Relaxed structures: CdSnAs2

The Cd and Sn atoms of CdSnAs2 were arranged in different patterns on the sites that they share. All patterns used one cell of 16 atoms with 8 of these sites, and the atoms and the lattice relaxed.

CdSnAs2 (Pmm2), relaxed in r2SCAN (VASP):
{"group": "Pmm2", "cell": {"a": 4.275, "b": 4.277, "c": 6.207}, "sites": [["As", "1a", 0, 0, 0.7488], ["As", "1d", 0.5, 0.5, 0.2512], ["Cd", "1c", 0.5, 0, 0.4999], ["Sn", "1b", 0, 0.5, 0]]}

CdSnAs2 (Pmm2), relaxed in PBEsol (VASP):
{"group": "Pmm2", "cell": {"a": 4.269, "b": 4.272, "c": 6.144}, "sites": [["As", "1a", 0, 0, 0.7456], ["As", "1d", 0.5, 0.5, 0.2545], ["Cd", "1c", 0.5, 0, 0.4999], ["Sn", "1b", 0, 0.5, 0]]}

CdSnAs2 (Ama2), relaxed in r2SCAN (VASP):
{"group": "Ama2", "cell": {"a": 8.688, "b": 8.667, "c": 12.131}, "sites": [["As", "4b", 0.25, 0.0013, 0.6293], ["As", "4b", 0.25, 0.4986, 0.621], ["As", "8c", 0.0035, 0.2448, 0.8759], ["Cd", "4a", 0, 0, 0.0078], ["Cd", "4b", 0.25, 0.2331, 0.2528], ["Sn", "4a", 0, 0, 0.4937], ["Sn", "4b", 0.25, 0.2666, 0.7494]]}

CdSnAs2 (Ama2), relaxed in PBEsol (VASP):
{"group": "Ama2", "cell": {"a": 8.643, "b": 8.613, "c": 12.098}, "sites": [["As", "4b", 0.25, 0.0002, 0.1204], ["As", "4b", 0.25, 0.4993, 0.1301], ["As", "8c", 0.0019, 0.2431, 0.8757], ["Cd", "4a", 0, 0, 0.0073], ["Cd", "4b", 0.25, 0.2336, 0.253], ["Sn", "4a", 0, 0, 0.4943], ["Sn", "4b", 0.25, 0.2657, 0.7493]]}

CdSnAs2 (Pmn21), relaxed in r2SCAN (VASP):
{"group": "Pmn2_1", "cell": {"a": 4.34, "b": 8.65, "c": 6.111}, "sites": [["As", "2a", 0, 0.3692, 0.7574], ["As", "2a", 0, 0.8758, 0.7432], ["Cd", "2a", 0, 0.118, 0.4794], ["Sn", "2a", 0, 0.626, 0.5201]]}

CdSnAs2 (Pmn21), relaxed in PBEsol (VASP):
{"group": "Pmn2_1", "cell": {"a": 4.325, "b": 8.589, "c": 6.083}, "sites": [["As", "2a", 0, 0.3673, 0.7561], ["As", "2a", 0, 0.8787, 0.7449], ["Cd", "2a", 0, 0.1196, 0.4794], ["Sn", "2a", 0, 0.6263, 0.5197]]}
